Relaxed structures: Zn4SSe3

In Zn4SSe3, every Zn atom was replaced by Mg, Cd or Hg. Each began in the structure of Zn4SSe3, and the atoms and the lattice relaxed within its symmetry.

Zn4SSe3 (Pm), relaxed in PBEsol (VASP):
{"group": "Pm", "cell": {"a": 6.455, "b": 3.931, "c": 6.807, "beta": 90.02}, "sites": [["S", "1b", 0.1231, 0.5, 0.8318], ["Se", "1a", 0.126, 0, 0.3348], ["Se", "1a", 0.6253, 0, 0.6707], ["Se", "1b", 0.6275, 0.5, 0.1628], ["Zn", "1a", 0.005, 0, 0.6769], ["Zn", "1a", 0.5033, 0, 0.3339], ["Zn", "1b", 0.0057, 0.5, 0.1561], ["Zn", "1b", 0.4841, 0.5, 0.8329]]}

Mg4SSe3 (Pm), relaxed in PBEsol (VASP):
{"group": "Pm", "cell": {"a": 6.688, "b": 4.168, "c": 7.227, "beta": 90.02}, "sites": [["Mg", "1a", 0.0088, 0, 0.6769], ["Mg", "1a", 0.5064, 0, 0.3339], ["Mg", "1b", 0.0089, 0.5, 0.1566], ["Mg", "1b", 0.4869, 0.5, 0.8325], ["S", "1b", 0.1197, 0.5, 0.8319], ["Se", "1a", 0.1222, 0, 0.3354], ["Se", "1a", 0.6227, 0, 0.6706], ["Se", "1b", 0.6243, 0.5, 0.1623]]}

Cd4SSe3 (Pm), relaxed in PBEsol (VASP):
{"group": "Pm", "cell": {"a": 6.955, "b": 4.261, "c": 7.385, "beta": 90.03}, "sites": [["Cd", "1a", 0.0052, 0, 0.6758], ["Cd", "1a", 0.5041, 0, 0.3339], ["Cd", "1b", 0.0064, 0.5, 0.1576], ["Cd", "1b", 0.4858, 0.5, 0.8325], ["S", "1b", 0.1217, 0.5, 0.8316], ["Se", "1a", 0.125, 0, 0.3355], ["Se", "1a", 0.6249, 0, 0.6704], ["Se", "1b", 0.6269, 0.5, 0.1626]]}
